Relaxed structures: ZrWCoSi2

In ZrWCoSi2, a fraction x of the W atoms was replaced by V. Every composition used one cell of 10 atoms with 2 of these sites, and the atoms and the lattice relaxed.

ZrWCoSi2 (F222), spin-polarized, relaxed in r2SCAN:
{"group": "F222", "cell": {"a": 5.29, "b": 5.293, "c": 10.876}, "sites": [["Co", "4c", 0.25, 0.25, 0.25], ["Si", "8g", 0, 0, 0.3937], ["W", "4d", 0.25, 0.25, 0.75], ["Zr", "4a", 0, 0, 0]]}

ZrWCoSi2 (F222), spin-polarized, relaxed in PBEsol:
{"group": "F222", "cell": {"a": 5.275, "b": 5.278, "c": 10.72}, "sites": [["Co", "4d", 0.25, 0.25, 0.75], ["Si", "8g", 0, 0, 0.3927], ["W", "4c", 0.25, 0.25, 0.25], ["Zr", "4a", 0, 0, 0]]}

ZrWCoSi2 (F222), spin-polarized, relaxed in r2SCAN+rVV10:
{"group": "F222", "cell": {"a": 5.276, "b": 5.279, "c": 10.862}, "sites": [["Co", "4c", 0.25, 0.25, 0.25], ["Si", "8g", 0, 0, 0.3939], ["W", "4d", 0.25, 0.25, 0.75], ["Zr", "4a", 0, 0, 0]]}

ZrWCoSi2 (started in F222), spin-polarized, relaxed in HSE06 (doubtful):
{"group": "I-4m2", "cell": {"a": 3.718, "c": 11.086}, "sites": [["Co", "2c", 0, 0.5, 0.25], ["Si", "4e", 0, 0, 0.3958], ["W", "2d", 0, 0.5, 0.75], ["Zr", "2a", 0, 0, 0]]}

Zr2VWCo2Si4 (C222), spin-polarized, relaxed in PBEsol:
{"group": "C222", "cell": {"a": 5.277, "b": 10.52, "c": 5.274}, "sites": [["Co", "2a", 0, 0, 0], ["Co", "2c", 0, 0.5, 0.5], ["Si", "8l", 0.2461, 0.1402, 0.2553], ["V", "2d", 0, 0, 0.5], ["W", "2b", 0, 0.5, 0], ["Zr", "4k", 0.25, 0.25, 0.7529]]}

Zr2VWCo2Si4 (C222), spin-polarized, relaxed in r2SCAN+rVV10:
{"group": "C222", "cell": {"a": 5.289, "b": 10.635, "c": 5.288}, "sites": [["Co", "2a", 0, 0, 0], ["Co", "2c", 0, 0.5, 0.5], ["Si", "8l", 0.2462, 0.1412, 0.2542], ["V", "2d", 0, 0, 0.5], ["W", "2b", 0, 0.5, 0], ["Zr", "4k", 0.25, 0.25, 0.7531]]}

Zr2VWCo2Si4 (C222), spin-polarized, relaxed in HSE06 (doubtful):
{"group": "C222", "cell": {"a": 5.262, "b": 10.931, "c": 5.271}, "sites": [["Co", "2a", 0, 0, 0], ["Co", "2c", 0, 0.5, 0.5], ["Si", "8l", 0.2481, 0.3557, 0.248], ["V", "2b", 0, 0.5, 0], ["W", "2d", 0, 0, 0.5], ["Zr", "4k", 0.25, 0.25, 0.7462]]}

ZrVCoSi2 (I-4m2), spin-polarized, relaxed in r2SCAN:
{"group": "I-4m2", "cell": {"a": 3.802, "c": 10.197}, "sites": [["Co", "2d", 0, 0.5, 0.75], ["Si", "4e", 0, 0, 0.3855], ["V", "2c", 0, 0.5, 0.25], ["Zr", "2a", 0, 0, 0]]}

ZrVCoSi2 (I-4m2), spin-polarized, relaxed in r2SCAN+rVV10:
{"group": "I-4m2", "cell": {"a": 3.791, "c": 10.19}, "sites": [["Co", "2d", 0, 0.5, 0.75], ["Si", "4e", 0, 0, 0.3857], ["V", "2c", 0, 0.5, 0.25], ["Zr", "2a", 0, 0, 0]]}
